Relaxed structures: Mn2NiZn

In Mn2NiZn, every Mn atom was replaced by Ti, Cr, Fe or Co. Each began in the structure of Mn2NiZn, and the atoms and the lattice relaxed within its symmetry.

Ti2NiZn (P4/mmm), held on the lattice of Mn2NiZn, relaxed in PBEsol (VASP):
{"group": "P4/mmm", "cell": {"a": 2.899, "c": 5.865}, "sites": [["Ni", "1d", 0.5, 0.5, 0.5], ["Ti", "2g", 0, 0, 0.2622], ["Zn", "1c", 0.5, 0.5, 0]]}
